Relaxed structures: HfZrTiSiO8

In HfZrTiSiO8, every O atom was replaced by S or Se. Each began in the structure of HfZrTiSiO8, and the atoms and the lattice relaxed within its symmetry.

HfZrTiSiO8 (I-4), relaxed in r2SCAN (VASP):
{"group": "I-4", "cell": {"a": 4.849, "c": 10.439}, "sites": [["Hf", "2c", 0, 0.5, 0.25], ["O", "8g", 0.1731, 0.7632, 0.0813], ["O", "8g", 0.1749, 0.2111, 0.6675], ["Si", "2a", 0, 0, 0], ["Ti", "2d", 0, 0.5, 0.75], ["Zr", "2b", 0, 0, 0.5]]}

HfZrTiSiO8 (I-4), relaxed in AM05 (SIESTA):
{"group": "I-4", "cell": {"a": 4.844, "c": 10.394}, "sites": [["Hf", "2c", 0, 0.5, 0.25], ["O", "8g", 0.1742, 0.761, 0.0823], ["O", "8g", 0.1747, 0.2125, 0.6666], ["Si", "2a", 0, 0, 0], ["Ti", "2d", 0, 0.5, 0.75], ["Zr", "2b", 0, 0, 0.5]]}

HfZrTiSiS8 (I-4), unstable to distortion according to a learned potential, relaxed in r2SCAN (VASP):
{"group": "I-4", "cell": {"a": 5.973, "c": 12.981}, "sites": [["Hf", "2c", 0, 0.5, 0.25], ["S", "8g", 0.1748, 0.2014, 0.6675], ["S", "8g", 0.1842, 0.7561, 0.0869], ["Si", "2a", 0, 0, 0], ["Ti", "2d", 0, 0.5, 0.75], ["Zr", "2b", 0, 0, 0.5]]}

HfZrTiSiS8 (I-4), unstable to distortion according to a learned potential, relaxed in AM05 (SIESTA):
{"group": "I-4", "cell": {"a": 5.936, "c": 12.761}, "sites": [["Hf", "2c", 0, 0.5, 0.25], ["S", "8g", 0.1782, 0.2004, 0.6652], ["S", "8g", 0.1966, 0.7639, 0.0917], ["Si", "2a", 0, 0, 0], ["Ti", "2d", 0, 0.5, 0.75], ["Zr", "2b", 0, 0, 0.5]]}

HfZrTiSiSe8 (I-4), unstable to distortion according to a learned potential, relaxed in r2SCAN (VASP):
{"group": "I-4", "cell": {"a": 6.3, "c": 13.664}, "sites": [["Hf", "2c", 0, 0.5, 0.25], ["Se", "8g", 0.1768, 0.1997, 0.6671], ["Se", "8g", 0.1921, 0.7577, 0.0896], ["Si", "2a", 0, 0, 0], ["Ti", "2d", 0, 0.5, 0.75], ["Zr", "2b", 0, 0, 0.5]]}

HfZrTiSiSe8 (I-4), unstable to distortion according to a learned potential, relaxed in AM05 (SIESTA):
{"group": "I-4", "cell": {"a": 6.278, "c": 13.449}, "sites": [["Hf", "2c", 0, 0.5, 0.25], ["Se", "8g", 0.1824, 0.1998, 0.6642], ["Se", "8g", 0.2072, 0.7688, 0.0944], ["Si", "2a", 0, 0, 0], ["Ti", "2d", 0, 0.5, 0.75], ["Zr", "2b", 0, 0, 0.5]]}
